Relaxed structures: TiO2

In TiO2, one Ti atom in 8 was replaced by Y, Rh or Lu. All runs used one cell of 24 atoms, in which the atoms and the lattice relaxed.

TiO2 (P21/c), relaxed in PBEsol:
{"group": "P2_1/c", "cell": {"a": 4.78, "b": 4.861, "c": 5.002, "beta": 100.05}, "sites": [["O", "4e", 0.0562, 0.2414, 0.0305], ["O", "4e", 0.4347, 0.672, 0.1534], ["Ti", "4e", 0.2214, 0.5549, 0.7864]]}

TiO2 (P21/c), relaxed in r2SCAN50:
{"group": "P2_1/c", "cell": {"a": 4.745, "b": 4.798, "c": 4.967, "beta": 99.72}, "sites": [["O", "4e", 0.0527, 0.2424, 0.0359], ["O", "4e", 0.4355, 0.6777, 0.147], ["Ti", "4e", 0.2242, 0.5513, 0.7881]]}

Y substituting for Ti in TiO2 (P21/c), 1 in 8, relaxed in PBEsol:
24
Lattice="4.0137 0.0367 5.0163 -4.8554 4.8948 0.008 -4.9172 -4.9553 -0.0152" pbc="T T T"
O -4.737 3.548 0.041
O -4.667 -1.253 0.187
O -2.844 -3.23 0.662
O -2.902 1.617 0.782
Ti -6.215 2.664 1.021
Ti -6.115 -2.265 1.067
Ti -4.061 0.236 1.416
Y 0.805 0.162 1.456
O -2.414 -0.817 1.723
O -7.136 -0.973 1.822
O -5.538 1.218 2.286
O -0.767 1.391 2.442
O -0.335 -1.334 2.727
O -4.933 -1.248 2.683
O -3.332 0.87 3.254
O 1.635 0.953 3.378
Ti -6.537 -0.307 3.568
Ti -1.752 -0.279 3.606
Ti 0.372 -2.704 3.923
Ti 0.402 2.206 3.962
O -2.919 3.395 4.205
O -2.912 -1.547 4.299
O -1.128 -3.703 4.748
O -1.078 1.114 4.85

Y substituting for Ti in TiO2 (P21/c), 1 in 8, relaxed in HSE06 (doubtful: this method may have relaxed the cell to another structure than the given one):
24
Lattice="4.1947 0.1264 5.3904 -4.8142 4.7148 -0.1107 -5.0127 -4.9085 -0.2063" pbc="T T T"
O -4.773 3.32 0.031
O -7.644 1.369 0.307
O -4.701 -1.421 0.444
O -2.889 1.435 0.558
Ti -6.335 -2.452 0.807
Ti -6.295 2.476 0.821
Ti -4.086 0.164 1.353
Y 0.927 0.077 1.536
O -7.064 -1.183 1.847
O -2.361 -0.893 1.82
O -5.529 1.141 1.98
O -0.624 1.411 2.41
O -4.801 -1.119 2.934
O -0.223 -1.171 3.139
O -3.266 1.036 3.119
O -3.191 -3.81 3.223
Ti -6.515 -0.335 3.57
Ti -1.773 -0.136 3.586
Ti 0.531 -2.515 4.214
Ti 0.566 2.155 4.166
O -2.786 -1.335 4.522
O 2.032 -1.275 4.595
O -0.985 -3.619 4.822
O -0.815 0.964 4.87

Rh substituting for Ti in TiO2 (P21/c), 1 in 8, spin-polarized, relaxed in PBEsol:
24
Lattice="4.0131 -0.0436 5.0704 -4.8663 4.8731 -0.0609 -4.7527 -4.7603 -0.0665" pbc="T T T"
O -4.543 -1.077 0.104
O -4.648 3.787 0.102
O -2.862 -3.291 0.685
O -2.863 1.59 0.685
Ti -5.949 -2.153 0.955
Ti -6.121 2.739 0.976
Ti -3.967 0.302 1.369
O -7.081 -0.856 1.726
Rh 0.954 0.079 1.699
O -2.38 -0.858 1.758
O -5.447 1.274 2.193
O -0.64 1.199 2.262
O -4.937 -1.198 2.629
O -0.15 -1.267 2.677
O -3.243 0.905 3.188
O 1.593 0.882 3.328
Ti -6.39 -0.154 3.534
Ti -1.663 -0.198 3.551
Ti 0.47 -2.697 3.951
Ti 0.406 2.208 3.96
O -2.791 -1.444 4.277
O -2.831 3.311 4.275
O -1.114 -3.483 4.649
O -1.074 1.231 4.781

Lu substituting for Ti in TiO2 (P21/c), 1 in 8, spin-polarized, relaxed in PBEsol:
24
Lattice="3.984 0.0238 4.9823 -4.8418 4.896 0.0132 -4.8842 -4.9375 -0.0001" pbc="T T T"
O -4.687 3.581 0.06
O -4.632 -1.228 0.177
O -2.836 -3.224 0.694
O -2.889 1.619 0.79
Ti -6.17 2.671 1.03
Ti -6.083 -2.237 1.082
Ti -4.04 0.244 1.422
Lu 0.789 0.186 1.451
O -2.404 -0.815 1.717
O -7.145 -0.941 1.797
O -5.524 1.226 2.305
O -0.771 1.368 2.429
O -4.944 -1.257 2.656
O -0.304 -1.323 2.692
O -3.328 0.854 3.259
O 1.598 0.919 3.356
Ti -6.519 -0.295 3.559
Ti -1.739 -0.279 3.584
Ti 0.367 -2.707 3.909
Ti 0.382 2.198 3.94
O -2.897 3.363 4.185
O -2.892 -1.565 4.263
O -1.135 -3.699 4.75
O -1.1 1.129 4.84

Lu substituting for Ti in TiO2 (P21/c), 1 in 8, spin-polarized, relaxed in r2SCAN (doubtful):
24
Lattice="4.0229 0.0367 5.0399 -4.8637 4.8927 0.0058 -4.9196 -4.9473 -0.0227" pbc="T T T"
O -4.731 3.557 0.077
O -4.678 -1.258 0.204
O -2.838 -3.259 0.657
O -2.891 1.591 0.753
Ti -6.225 2.664 1.028
Ti -6.14 -2.254 1.066
Ti -4.071 0.23 1.42
Lu 0.807 0.172 1.465
O -2.426 -0.833 1.741
O -7.189 -0.982 1.823
O -5.54 1.231 2.276
O -0.743 1.386 2.423
O -4.969 -1.227 2.708
O -0.306 -1.303 2.75
O -3.322 0.895 3.241
O 1.632 0.951 3.364
Ti -6.548 -0.296 3.577
Ti -1.749 -0.27 3.613
Ti 0.385 -2.696 3.943
Ti 0.405 2.217 3.977
O -2.912 3.4 4.25
O -2.907 -1.536 4.309
O -1.104 -3.713 4.76
O -1.063 1.116 4.85
